Relaxed structures: Pb2ZrTiO6

The crystal structure of Pb2ZrTiO6 was changed from P4/mmm to R3m, P4mm or Cmmm. The composition was held, and the atoms and the lattice relaxed within each structure's symmetry.

Pb2ZrTiO6 (P4/mmm), started as P4/mmm, unstable to distortion according to a learned potential, relaxed in r2SCAN (VASP):
{"group": "P4/mmm", "cell": {"a": 5.71, "c": 4.079}, "sites": [["O", "1a", 0, 0, 0], ["O", "1c", 0.5, 0.5, 0], ["O", "4k", 0.2417, 0.2417, 0.5], ["Pb", "2f", 0, 0.5, 0], ["Ti", "1b", 0, 0, 0.5], ["Zr", "1d", 0.5, 0.5, 0.5]]}
